MnNiAg2 (P4/mmm)

MnNiAg2 was derived from MnNiZn2 (P4/mmm; itself made from MnZn by substitution) by replacing Zn by Ag.

LDA: plane-wave DFT (GPAW), gave the structure
MACE-MPA-0: machine-learned potential, relaxed for itself
r2SCAN+rVV10: meta-GGA DFT (VASP), at the LDA geometry

Computing times, on virtual CPUs of a shared server
Method | k-points | One run
LDA (GPAW) | 15×15×6 | 1.9 min on 6 CPUs
r2SCAN+rVV10 (VASP) | 15×15×6 | not given
MACE-MPA-0 | n/a | under 1 s on 1 CPU
One run is the wall time to compute the 4-atom cell from scratch, at fixed geometry with those k-points, plus any analysis of its bands, orbitals and charges, which differs between methods.

The cell's proportions changed by 48% as it relaxed. A machine-learned potential finds that this structure, once disturbed, distorts and gains at least 22 meV per atom. The density of states is a broadened average over interpolated bands, and can be 20% or more from the value at the Fermi level itself. The formation energy's elemental references include antiferromagnetic fcc Mn. Bulk MnNiAg2 was computed with parallel spins. At its relaxed geometry under LDA, the lower of two antiparallel starts ends within 15 meV per magnetic atom, so the true order is left open.

The crystal is tetragonal (P4/mmm). Its primitive cell in POSCAR format:
MnNiAg2
1.0
3.1894 0 0
0 3.1894 0
0 0 5.4704
Mn Ni Ag
1 1 2
Direct
0 0 0
0 0 0.5
0.5 0.5 0.2563
0.5 0.5 0.7437

At 0 K, LDA finds no imaginary vibration at the zone centre, though MACE-MPA-0 finds it unstable against strain. In LDA it is unstable against its elements.

Formation energy (eV/atom): LDA gives 0.408, MACE-MPA-0 gives 0.255
Spin moment per atom (μB): LDA gives 1.04, r2SCAN+rVV10 gives 1.14
Volume per atom (Å³): LDA gives 13.91, MACE-MPA-0 gives 15.54
Density of states at E_F (states/eV per atom): LDA gives 0.59, r2SCAN+rVV10 gives 0.45
Highest phonon at Γ (cm⁻¹): LDA gives 222, MACE-MPA-0 gives 192

It has no band gap in LDA, and the states at the Fermi level are mainly Ni d and Mn d.